Relaxed structures: ScInGa2N4

Hydrostatic pressure was applied to ScInGa2N4. The atoms and the lattice relaxed at each pressure.

ScInGa2N4 (P3m1), relaxed in r2SCAN (VASP):
{"group": "P3m1", "cell": {"a": 3.357, "c": 10.86}, "sites": [["Ga", "1a", 0, 0, 0.2589], ["Ga", "1b", "1/3", "2/3", 0.4914], ["In", "1b", "1/3", "2/3", 0.0063], ["N", "1a", 0, 0, 0.0803], ["N", "1a", 0, 0, 0.5457], ["N", "1b", "1/3", "2/3", 0.3112], ["N", "1b", "1/3", "2/3", 0.8062], ["Sc", "1a", 0, 0, 0.7417]]}

ScInGa2N4 (P3m1), relaxed in BEEF-vdW (VASP):
{"group": "P3m1", "cell": {"a": 3.393, "c": 10.991}, "sites": [["Ga", "1a", 0, 0, 0.2584], ["Ga", "1b", "1/3", "2/3", 0.4921], ["In", "1b", "1/3", "2/3", 0.0052], ["N", "1a", 0, 0, 0.0798], ["N", "1a", 0, 0, 0.5477], ["N", "1b", "1/3", "2/3", 0.3116], ["N", "1b", "1/3", "2/3", 0.8048], ["Sc", "1a", 0, 0, 0.7421]]}

ScInGa2N4 (P3m1), relaxed in LAK (VASP):
{"group": "P3m1", "cell": {"a": 3.391, "c": 10.958}, "sites": [["Ga", "1a", 0, 0, 0.2586], ["Ga", "1b", "1/3", "2/3", 0.4913], ["In", "1b", "1/3", "2/3", 0.0067], ["N", "1a", 0, 0, 0.0801], ["N", "1a", 0, 0, 0.5459], ["N", "1b", "1/3", "2/3", 0.3112], ["N", "1b", "1/3", "2/3", 0.8063], ["Sc", "1a", 0, 0, 0.7418]]}

ScInGa2N4 (P3m1), at 1.5 GPa, relaxed in r2SCAN (VASP):
{"group": "P3m1", "cell": {"a": 3.347, "c": 10.829}, "sites": [["Ga", "1a", 0, 0, 0.259], ["Ga", "1b", "1/3", "2/3", 0.4915], ["In", "1b", "1/3", "2/3", 0.0062], ["N", "1a", 0, 0, 0.0804], ["N", "1a", 0, 0, 0.5456], ["N", "1b", "1/3", "2/3", 0.3112], ["N", "1b", "1/3", "2/3", 0.8063], ["Sc", "1a", 0, 0, 0.7416]]}

ScInGa2N4 (P3m1), at 1.5 GPa, relaxed in PBEsol (VASP):
{"group": "P3m1", "cell": {"a": 3.334, "c": 10.791}, "sites": [["Ga", "1a", 0, 0, 0.2592], ["Ga", "1b", "1/3", "2/3", 0.4922], ["In", "1b", "1/3", "2/3", 0.0053], ["N", "1a", 0, 0, 0.0804], ["N", "1a", 0, 0, 0.5462], ["N", "1b", "1/3", "2/3", 0.3115], ["N", "1b", "1/3", "2/3", 0.8055], ["Sc", "1a", 0, 0, 0.7415]]}

ScInGa2N4 (P3m1), at 1.5 GPa, relaxed in BEEF-vdW (VASP):
{"group": "P3m1", "cell": {"a": 3.381, "c": 10.953}, "sites": [["Ga", "1a", 0, 0, 0.2586], ["Ga", "1b", "1/3", "2/3", 0.4922], ["In", "1b", "1/3", "2/3", 0.0051], ["N", "1a", 0, 0, 0.0799], ["N", "1a", 0, 0, 0.5475], ["N", "1b", "1/3", "2/3", 0.3117], ["N", "1b", "1/3", "2/3", 0.8048], ["Sc", "1a", 0, 0, 0.7419]]}

ScInGa2N4 (P3m1), at 3 GPa, relaxed in r2SCAN (VASP):
{"group": "P3m1", "cell": {"a": 3.337, "c": 10.8}, "sites": [["Ga", "1a", 0, 0, 0.2592], ["Ga", "1b", "1/3", "2/3", 0.4915], ["In", "1b", "1/3", "2/3", 0.0061], ["N", "1a", 0, 0, 0.0805], ["N", "1a", 0, 0, 0.5455], ["N", "1b", "1/3", "2/3", 0.3112], ["N", "1b", "1/3", "2/3", 0.8063], ["Sc", "1a", 0, 0, 0.7415]]}

ScInGa2N4 (P3m1), at 3 GPa, relaxed in PBEsol (VASP):
{"group": "P3m1", "cell": {"a": 3.323, "c": 10.76}, "sites": [["Ga", "1a", 0, 0, 0.2594], ["Ga", "1b", "1/3", "2/3", 0.4923], ["In", "1b", "1/3", "2/3", 0.0052], ["N", "1a", 0, 0, 0.0805], ["N", "1a", 0, 0, 0.5461], ["N", "1b", "1/3", "2/3", 0.3115], ["N", "1b", "1/3", "2/3", 0.8055], ["Sc", "1a", 0, 0, 0.7414]]}

ScInGa2N4 (P3m1), at 3 GPa, relaxed in BEEF-vdW (VASP):
{"group": "P3m1", "cell": {"a": 3.37, "c": 10.917}, "sites": [["Ga", "1a", 0, 0, 0.2588], ["Ga", "1b", "1/3", "2/3", 0.4923], ["In", "1b", "1/3", "2/3", 0.005], ["N", "1a", 0, 0, 0.08], ["N", "1a", 0, 0, 0.5474], ["N", "1b", "1/3", "2/3", 0.3117], ["N", "1b", "1/3", "2/3", 0.8048], ["Sc", "1a", 0, 0, 0.7418]]}

ScInGa2N4 (P3m1), at 4.5 GPa, relaxed in r2SCAN (VASP):
{"group": "P3m1", "cell": {"a": 3.327, "c": 10.771}, "sites": [["Ga", "1a", 0, 0, 0.2593], ["Ga", "1b", "1/3", "2/3", 0.4916], ["In", "1b", "1/3", "2/3", 0.006], ["N", "1a", 0, 0, 0.0807], ["N", "1a", 0, 0, 0.5454], ["N", "1b", "1/3", "2/3", 0.3113], ["N", "1b", "1/3", "2/3", 0.8063], ["Sc", "1a", 0, 0, 0.7413]]}

ScInGa2N4 (P3m1), at 4.5 GPa, relaxed in PBEsol (VASP):
{"group": "P3m1", "cell": {"a": 3.314, "c": 10.729}, "sites": [["Ga", "1a", 0, 0, 0.2595], ["Ga", "1b", "1/3", "2/3", 0.4923], ["In", "1b", "1/3", "2/3", 0.0051], ["N", "1a", 0, 0, 0.0806], ["N", "1a", 0, 0, 0.546], ["N", "1b", "1/3", "2/3", 0.3115], ["N", "1b", "1/3", "2/3", 0.8055], ["Sc", "1a", 0, 0, 0.7412]]}

ScInGa2N4 (P3m1), at 4.5 GPa, relaxed in BEEF-vdW (VASP):
{"group": "P3m1", "cell": {"a": 3.359, "c": 10.882}, "sites": [["Ga", "1a", 0, 0, 0.259], ["Ga", "1b", "1/3", "2/3", 0.4924], ["In", "1b", "1/3", "2/3", 0.0049], ["N", "1a", 0, 0, 0.0802], ["N", "1a", 0, 0, 0.5472], ["N", "1b", "1/3", "2/3", 0.3117], ["N", "1b", "1/3", "2/3", 0.8048], ["Sc", "1a", 0, 0, 0.7416]]}

ScInGa2N4 (P3m1), at 4.5 GPa, relaxed in LAK (VASP):
{"group": "P3m1", "cell": {"a": 3.36, "c": 10.872}, "sites": [["Ga", "1a", 0, 0, 0.2583], ["Ga", "1b", "1/3", "2/3", 0.4914], ["In", "1b", "1/3", "2/3", 0.0065], ["N", "1a", 0, 0, 0.0803], ["N", "1a", 0, 0, 0.5459], ["N", "1b", "1/3", "2/3", 0.3111], ["N", "1b", "1/3", "2/3", 0.8068], ["Sc", "1a", 0, 0, 0.7416]]}
